Relaxed structures: Sc4ZnC2Bi

Films of Sc4ZnC2Bi with (11-20) faces were cut to different thicknesses. Each has the bulk's composition, and bare surfaces. The in-plane lattice was held at the bulk's, and all atoms relaxed.

Sc4ZnC2Bi (P-6m2), relaxed in PBEsol:
{"group": "P-6m2", "cell": {"a": 3.337, "c": 14.576}, "sites": [["Bi", "1d", "1/3", "2/3", 0.5], ["C", "2i", "2/3", "1/3", 0.2473], ["Sc", "2g", 0, 0, 0.3256], ["Sc", "2h", "1/3", "2/3", 0.1602], ["Zn", "1a", 0, 0, 0]]}

The (11-20) surface of Sc4ZnC2Bi (P-6m2), 5.0 Å film, relaxed in r2SCAN:
24
Lattice="14.6549 0 0 0 5.8455 0 0 0 16.3422" pbc="T T F"
Bi 7.327 1.446 6.062
Sc 4.803 3.122 6.505
Sc 9.851 3.122 6.505
Sc 2.395 0.742 6.651
Sc 12.26 0.742 6.651
C 3.691 4.908 6.674
C 10.964 4.908 6.674
Zn 0 2.481 6.985
Sc 4.981 0.085 8.171
Sc 9.674 0.085 8.171
C 3.706 1.973 8.171
C 10.949 1.973 8.171
Bi 7.327 3.77 8.171
Sc 2.424 3.894 8.171
Sc 12.23 3.894 8.171
Zn 0 5.684 8.171
Zn 0 2.481 9.357
Sc 2.395 0.742 9.691
Sc 12.26 0.742 9.691
C 3.691 4.908 9.668
C 10.964 4.908 9.668
Sc 4.803 3.122 9.837
Sc 9.851 3.122 9.837
Bi 7.327 1.446 10.28

The (11-20) surface of Sc4ZnC2Bi (P-6m2), 5.0 Å film, relaxed in PBEsol:
24
Lattice="14.5749 0 0 0 5.7809 0 0 0 16.3422" pbc="T T F"
Bi 7.287 1.342 6.146
Sc 4.796 3.071 6.521
Sc 9.779 3.071 6.521
Sc 2.405 0.759 6.658
Sc 12.17 0.759 6.658
C 3.671 4.851 6.686
C 10.903 4.851 6.686
Zn 0 2.484 6.978
Sc 4.964 0.078 8.171
Sc 9.611 0.078 8.171
C 3.68 1.95 8.171
C 10.895 1.95 8.171
Bi 7.287 3.768 8.171
Sc 2.42 3.865 8.171
Sc 12.155 3.865 8.171
Zn 0 5.662 8.171
Zn 0 2.484 9.364
Sc 2.405 0.759 9.684
Sc 12.17 0.759 9.684
C 3.671 4.851 9.656
C 10.903 4.851 9.656
Sc 4.796 3.071 9.821
Sc 9.779 3.071 9.821
Bi 7.287 1.342 10.196

The (11-20) surface of Sc4ZnC2Bi (P-6m2), 6.7 Å film, relaxed in r2SCAN:
32
Lattice="14.6549 0 0 0 5.8455 0 0 0 18.0132" pbc="T T F"
Bi 7.327 1.472 5.963
Sc 4.809 3.167 6.492
Sc 9.846 3.167 6.492
Sc 2.41 0.766 6.587
Sc 12.244 0.766 6.587
C 3.641 4.92 6.814
C 11.014 4.92 6.814
Zn 0 2.214 7.64
C 3.691 1.972 7.944
C 10.964 1.972 7.944
Sc 5.018 0.163 8.028
Sc 9.637 0.163 8.028
Bi 7.327 3.838 7.984
Zn 0 5.62 7.967
Sc 2.445 3.873 8.277
Sc 12.209 3.873 8.277
Sc 2.445 0.951 9.737
Sc 12.209 0.951 9.737
Bi 7.327 0.916 10.029
Zn 0 2.698 10.046
Sc 5.018 3.086 9.985
Sc 9.637 3.086 9.985
C 3.691 4.895 10.069
C 10.964 4.895 10.069
Zn 0 5.137 10.374
C 3.641 1.998 11.199
C 11.014 1.998 11.199
Sc 2.41 3.688 11.426
Sc 12.244 3.688 11.426
Sc 4.809 0.244 11.521
Sc 9.846 0.244 11.521
Bi 7.327 4.395 12.051

The (11-20) surface of Sc4ZnC2Bi (P-6m2), 6.7 Å film, relaxed in PBEsol:
32
Lattice="14.5749 0 0 0 5.7809 0 0 0 18.0132" pbc="T T F"
Bi 7.287 1.305 6.23
Sc 4.749 3.096 6.533
Sc 9.826 3.096 6.533
Sc 2.386 0.773 6.614
Sc 12.189 0.773 6.614
C 3.608 4.859 6.826
C 10.967 4.859 6.826
Zn 0 2.223 7.629
Bi 7.287 3.984 7.816
C 3.636 1.956 7.995
C 10.938 1.956 7.995
Zn 0 5.569 7.967
Sc 4.904 0.122 8.145
Sc 9.671 0.122 8.145
Sc 2.373 3.85 8.271
Sc 12.202 3.85 8.271
Sc 2.373 0.96 9.742
Sc 12.202 0.96 9.742
Sc 4.904 3.013 9.868
Sc 9.671 3.013 9.868
Zn 0 2.679 10.046
C 3.636 4.846 10.018
C 10.938 4.846 10.018
Bi 7.287 1.093 10.198
Zn 0 5.113 10.384
C 3.608 1.969 11.187
C 10.967 1.969 11.187
Sc 2.386 3.664 11.4
Sc 12.189 3.664 11.4
Sc 4.749 0.206 11.48
Sc 9.826 0.206 11.48
Bi 7.287 4.195 11.783

The (11-20) surface of Sc4ZnC2Bi (P-6m2), 8.4 Å film, relaxed in r2SCAN:
40
Lattice="14.6549 0 0 0 5.8455 0 0 0 19.6843" pbc="T T F"
Bi 7.327 1.238 6.328
Sc 4.735 3.108 6.506
Sc 9.92 3.108 6.506
Sc 2.307 0.772 6.68
Sc 12.348 0.772 6.68
C 3.566 4.895 6.666
C 11.089 4.895 6.666
Bi 7.327 4.047 7.752
Zn 0 2.106 7.896
Sc 4.852 0.046 8.101
Sc 9.803 0.046 8.101
C 3.656 1.98 8.065
C 10.999 1.98 8.065
Sc 2.396 3.912 8.206
Sc 12.258 3.912 8.206
Zn 0 5.578 8.37
Sc 2.392 0.981 9.842
Sc 12.263 0.981 9.842
Bi 7.327 1.131 9.842
Sc 4.848 2.986 9.842
Sc 9.807 2.986 9.842
Zn 0 3.509 9.842
C 3.719 4.903 9.842
C 10.936 4.903 9.842
Zn 0 5.578 11.314
Sc 2.396 3.912 11.478
Sc 12.258 3.912 11.478
Sc 4.852 0.046 11.583
Sc 9.803 0.046 11.583
C 3.656 1.98 11.619
C 10.999 1.98 11.619
Zn 0 2.106 11.789
Bi 7.327 4.047 11.932
Sc 2.307 0.772 13.004
Sc 12.348 0.772 13.004
C 3.566 4.895 13.018
C 11.089 4.895 13.018
Sc 4.735 3.108 13.178
Sc 9.92 3.108 13.178
Bi 7.327 1.238 13.356

The (11-20) surface of Sc4ZnC2Bi (P-6m2), 8.4 Å film, relaxed in PBEsol:
40
Lattice="14.5749 0 0 0 5.7809 0 0 0 19.6843" pbc="T T F"
Bi 7.287 1.175 6.405
Sc 4.72 3.057 6.543
Sc 9.855 3.057 6.543
Sc 2.313 0.784 6.698
Sc 12.262 0.784 6.698
C 3.554 4.841 6.692
C 11.021 4.841 6.692
Bi 7.287 3.976 7.832
Zn 0 2.107 7.914
Sc 4.823 0.044 8.133
Sc 9.752 0.044 8.133
C 3.626 1.956 8.08
C 10.948 1.956 8.08
Sc 2.386 3.874 8.22
Sc 12.189 3.874 8.22
Zn 0 5.523 8.35
Sc 2.375 0.979 9.842
Sc 12.2 0.979 9.842
Bi 7.287 1.112 9.842
Sc 4.814 2.947 9.842
Sc 9.761 2.947 9.842
Zn 0 3.521 9.842
C 3.679 4.855 9.842
C 10.896 4.855 9.842
Zn 0 5.523 11.334
Sc 2.386 3.874 11.464
Sc 12.189 3.874 11.464
Sc 4.823 0.044 11.551
Sc 9.752 0.044 11.551
C 3.626 1.956 11.605
C 10.948 1.956 11.605
Zn 0 2.107 11.77
Bi 7.287 3.976 11.852
Sc 2.313 0.784 12.986
Sc 12.262 0.784 12.986
C 3.554 4.841 12.992
C 11.021 4.841 12.992
Sc 4.72 3.057 13.141
Sc 9.855 3.057 13.141
Bi 7.287 1.175 13.279
